Relaxed structures: Mo2CuNiAl8

In Mo2CuNiAl8, one Al atom in 16 was replaced by Si, Cd or Sn. All runs used one cell of 24 atoms, in which the atoms and the lattice relaxed.

Si substituting for Al in Mo2CuNiAl8 (P4/mmm), 1 in 16, relaxed in PBEsol:
24
Lattice="-6.0657 0.0524 -5.4768 0.0524 -6.0657 -5.4768 -6.1108 0.0073 5.5266" pbc="T T T"
Ni -6.018 -6.018 -8.212
Al -4.554 -4.554 -6.856
Al -7.543 -4.525 -6.848
Mo -12.069 -5.951 -5.385
Al -7.557 -4.563 -4.063
Al -4.548 -4.548 -4.068
Al -1.466 -4.533 -4.078
Al -4.533 -1.466 -4.078
Al -7.564 -1.446 -4.073
Si -10.648 -4.53 -4.015
Ni -6.043 -6.043 -2.679
Mo -9.161 -3.043 -2.746
Mo -3.011 -3.011 -2.722
Al -4.536 -4.536 -1.354
Al -7.592 -1.474 -1.377
Al -4.577 -1.477 -1.371
Al -1.472 -1.472 -1.371
Al -7.556 -4.538 -1.347
Al -10.657 -1.438 -1.347
Cu -9.125 -3.006 0.026
Cu -3.016 -3.016 0.022
Mo -6.099 0.019 0.021
Al -7.591 -1.473 1.432
Al -4.615 -1.491 1.414

Cd substituting for Al in Mo2CuNiAl8 (P4/mmm), 1 in 16, relaxed in PBEsol:
24
Lattice="-6.1625 -0.0806 -5.5783 -0.0806 -6.1625 -5.5783 -6.102 -0.0201 5.5113" pbc="T T T"
Al -7.727 -4.721 -7.016
Al -4.674 -4.674 -7.001
Mo -6.2 -6.2 -5.605
Cd -10.797 -4.715 -4.247
Al -7.684 -4.662 -4.194
Al -4.677 -4.677 -4.194
Al -1.593 -4.691 -4.181
Al -7.684 -1.602 -4.182
Al -4.691 -1.593 -4.181
Mo -9.182 -3.1 -2.789
Mo -3.117 -3.117 -2.814
Ni -6.192 -0.11 -2.79
Al -7.699 -4.688 -1.468
Al -4.685 -4.685 -1.469
Al -10.77 -1.617 -1.468
Al -7.652 -1.57 -1.433
Al -4.64 -1.564 -1.438
Al -1.554 -1.554 -1.44
Cu -9.206 -3.125 -0.048
Cu -3.054 -3.054 -0.044
Mo -0.057 -0.057 -0.046
Al -7.649 -1.567 1.355
Al -4.582 -1.522 1.384
Ni -6.131 -0.049 2.723

Sn substituting for Al in Mo2CuNiAl8 (P4/mmm), 1 in 16, relaxed in PBEsol:
24
Lattice="-6.1467 -0.0366 -5.5492 -0.0366 -6.1467 -5.5492 -6.1291 -0.0189 5.5297" pbc="T T T"
Al -7.685 -4.668 -6.963
Al -4.639 -4.639 -6.891
Mo -6.166 -6.166 -5.555
Sn -10.785 -4.675 -4.167
Al -4.648 -4.648 -4.154
Al -1.626 -4.703 -4.144
Al -7.606 -4.611 -4.149
Al -7.665 -1.555 -4.139
Al -4.703 -1.626 -4.144
Mo -9.213 -3.103 -2.778
Mo -3.096 -3.096 -2.783
Ni -6.182 -0.072 -2.744
Al -4.664 -4.664 -1.484
Al -7.68 -4.666 -1.426
Al -10.776 -1.57 -1.426
Al -7.657 -1.547 -1.4
Al -4.632 -1.538 -1.414
Al -1.525 -1.525 -1.437
Cu -9.202 -3.092 -0.015
Cu -3.028 -3.028 -0.044
Mo -0.017 -0.017 -0.01
Al -7.656 -1.546 1.387
Al -4.574 -1.459 1.4
Ni -6.141 -0.03 2.752
